Crystal record: Sn2CSi9 (P3)

This crystal was modelled from GeSi3 (P3; itself made from Si by substitution) by replacing Ge by Sn, then replacing 33.3% of the Sn by C in an ordered pattern.

Method
PBE: plane-wave DFT (Quantum ESPRESSO), gave the structure
HSE06@PBE: hybrid DFT (GPAW), at the PBE geometry
MACE-MPA-0: machine-learned potential, relaxed for itself
r2SCAN: meta-GGA DFT (VASP), at the PBE geometry

Computing times, on virtual CPUs of a shared server
Method | k-points | One run
PBE (Quantum ESPRESSO) | 5×5×4 | 2.3 min on 4 CPUs
r2SCAN (VASP) | 5×5×4 | not given
HSE06@PBE (GPAW) | 3×3×2 | not given
MACE-MPA-0 | n/a | under 1 s on 1 CPU
One run is the wall time to compute the 12-atom cell from scratch, at fixed geometry with those k-points, plus any analysis of its bands, orbitals and charges, which differs between methods.

The HSE06@PBE k-mesh misses a band edge, which was reached by a step of 0.49 eV along the PBE bands. The formation energy's elemental references include diamond-cubic C.

Structure
The crystal is trigonal, P3 (No. 143), with a = 6.659 Å, c = 6.318 Å. Its sites are Si 1a (0, 0, 0.873), 3d (0.2559, 0.2873, 0.445), 3d (0.2823, 0.3146, 0.066), 1b (1/3, 2/3, 0.945), 1b (1/3, 2/3, 0.568); C 1a (0, 0, 0.561); Sn 1c (2/3, 1/3, 0.979), 1c (2/3, 1/3, 0.538).

Stability
At 0 K, MACE-MPA-0 finds no imaginary vibration at the zone centre. In PBE it is unstable against its elements.

Properties
Property | Method and value
Band gap (eV) | PBE gives 0.08, HSE06@PBE gives 0.61, r2SCAN gives 0.24
Formation energy (eV/atom) | PBE gives 0.149, MACE-MPA-0 gives 0.163
Volume per atom (Å³) | PBE gives 20.22, MACE-MPA-0 gives 20.46
Bulk modulus (GPa) | MACE-MPA-0 gives 61

The tight-binding model GFN1-xTB disagrees on the bulk modulus, giving 99 GPa.